Relaxed structures: HfPtSe2Te2

One point defect at a time was put into a sheet of HfPtSe2Te2: Te-on-Se antisite (next to 1 Hf and 2 Pt); Pt vacancy; Te vacancy (next to 1 Hf and 2 Pt). The perfect cell has 36 atoms. Its lattice was held, and the atoms relaxed.

A sheet of HfPtSe2Te2, relaxed in PBEsol:
36
Lattice="0 -12.4641 0 11.3153 6.2321 0 0 0 16.6222" pbc="T T F"
Se 0 -8.283 6.506
Se 3.772 -8.283 6.506
Se 7.544 -8.283 6.506
Se 0 -2.051 6.506
Se 3.772 -2.051 6.506
Se 7.544 -2.051 6.506
Se 1.886 -5.355 7.086
Se 5.658 -5.355 7.086
Se 9.429 -5.355 7.086
Se 1.886 0.877 7.086
Se 5.658 0.877 7.086
Se 9.429 0.877 7.086
Hf 1.886 -9.063 8.092
Hf 5.658 -9.063 8.092
Hf 1.886 -2.831 8.092
Hf 5.658 -2.831 8.092
Hf 9.429 -2.831 8.092
Hf 9.429 3.401 8.092
Pt 0 -6.421 8.409
Pt 3.772 -6.421 8.409
Pt 7.544 -6.421 8.409
Pt 0 -0.189 8.409
Pt 3.772 -0.189 8.409
Pt 7.544 -0.189 8.409
Te 0 -10.397 9.875
Te 0 -4.165 9.875
Te 3.772 -4.165 9.875
Te 7.544 -4.165 9.875
Te 3.772 2.068 9.875
Te 7.544 2.068 9.875
Te 1.886 -7.222 10.148
Te 5.658 -7.222 10.148
Te 9.429 -7.222 10.148
Te 1.886 -0.99 10.148
Te 5.658 -0.99 10.148
Te 9.429 -0.99 10.148

A neutral Te-on-Se antisite (next to 1 Hf and 2 Pt) in a sheet of HfPtSe2Te2, 36-atom cell, relaxed in PBEsol:
36
Lattice="0 -12.4641 0 11.3153 6.2321 0 0 0 16.6222" pbc="T T F"
Se 3.793 -8.253 6.501
Se 7.548 -8.287 6.516
Se 3.793 -2.107 6.504
Se 7.539 -2.055 6.516
Se 11.294 -2.021 6.501
Se 11.294 4.125 6.504
Te 1.886 0.889 6.883
Se 1.886 -5.357 7.094
Se 5.657 -5.352 7.107
Se 9.398 -5.359 7.085
Se 5.689 0.873 7.085
Se 9.43 0.88 7.107
Hf 5.663 -9.062 8.099
Hf 1.886 -8.936 8.093
Hf 1.886 -2.84 8.093
Hf 5.671 -2.831 8.126
Hf 9.424 -2.829 8.099
Hf 9.416 3.401 8.126
Pt 0.001 -6.416 8.427
Pt 3.771 -6.416 8.427
Pt 7.533 -6.431 8.424
Pt 3.803 -0.221 8.378
Pt 7.554 -0.199 8.424
Pt 11.284 6.011 8.378
Te 0.029 -10.404 9.815
Te 3.743 2.06 9.815
Te 0.001 -4.155 9.895
Te 3.771 -4.155 9.895
Te 7.552 -4.174 9.891
Te 7.535 2.058 9.891
Te 1.886 -0.972 10.112
Te 1.886 -7.187 10.198
Te 5.65 -7.23 10.164
Te 9.413 -7.231 10.182
Te 5.674 -0.999 10.182
Te 9.437 -0.998 10.164

A neutral Pt vacancy in a sheet of HfPtSe2Te2, 36-atom cell, relaxed in PBEsol:
35
Lattice="0 -12.4641 0 11.3153 6.2321 0 0 0 16.6222" pbc="T T F"
Se 0 -8.909 6.043
Se 3.979 -8.094 6.518
Se 7.337 -1.862 6.518
Se 3.665 -2.045 6.715
Se 7.65 4.187 6.715
Se 0 -2.172 6.868
Se 1.794 -5.781 6.956
Se 9.403 -5.189 7.02
Se 9.521 0.451 6.956
Se 1.913 1.043 7.02
Se 5.731 -5.183 7.176
Se 5.584 1.05 7.176
Hf 1.844 -8.765 7.796
Hf 9.471 -2.533 7.796
Hf 1.93 -3.516 8.071
Hf 9.385 2.716 8.071
Hf 5.704 -8.937 8.227
Hf 5.612 -2.705 8.227
Pt 0 -12.457 8.34
Pt 3.827 -6.291 8.451
Pt 7.609 -6.298 8.454
Pt 3.706 -0.066 8.454
Pt 7.488 -0.059 8.451
Te 0 -10.234 9.7
Te 3.438 -10.207 9.84
Te 7.878 -3.975 9.84
Te 1.767 -1.181 9.91
Te 9.549 5.051 9.91
Te 0 -4.394 10.097
Te 3.888 -4.156 10.091
Te 7.427 2.077 10.091
Te 1.967 -7.233 10.162
Te 5.71 -7.012 10.234
Te 9.348 -1.001 10.162
Te 5.606 -0.78 10.234

A neutral Te vacancy (next to 1 Hf and 2 Pt) in a sheet of HfPtSe2Te2, 36-atom cell, relaxed in PBEsol:
35
Lattice="0 -12.4641 0 11.3153 6.2321 0 0 0 16.6222" pbc="T T F"
Se 0.027 -8.312 6.491
Se 3.745 -8.312 6.491
Se 5.845 -5.426 6.561
Se 9.242 0.806 6.561
Se 7.394 -2.037 6.706
Se 7.693 4.195 6.706
Se 3.836 -1.995 6.799
Se 11.251 4.237 6.799
Se 1.886 -5.426 7.073
Se 9.475 -5.277 7.064
Se 5.613 0.955 7.064
Se 1.886 -11.232 7.189
Hf 5.645 -8.994 8.081
Hf 5.662 -3.478 8.109
Hf 9.442 -2.762 8.081
Hf 9.425 2.754 8.109
Hf 1.886 -2.902 8.163
Hf 1.886 -8.668 8.279
Pt 3.802 -6.497 8.274
Pt 11.285 -0.264 8.274
Pt 7.517 -6.26 8.35
Pt 7.57 -0.028 8.35
Pt 0.05 -12.43 8.465
Pt 3.722 0.035 8.465
Te 5.682 -1.071 9.893
Te 9.405 5.161 9.893
Te 0.017 -10.245 9.966
Te 3.755 -10.245 9.966
Te 0.116 -4.454 9.981
Te 3.655 -4.454 9.981
Te 7.665 -4.164 10.013
Te 7.422 2.068 10.013
Te 5.655 -7.12 10.081
Te 9.432 -0.888 10.081
Te 1.886 -0.913 10.161
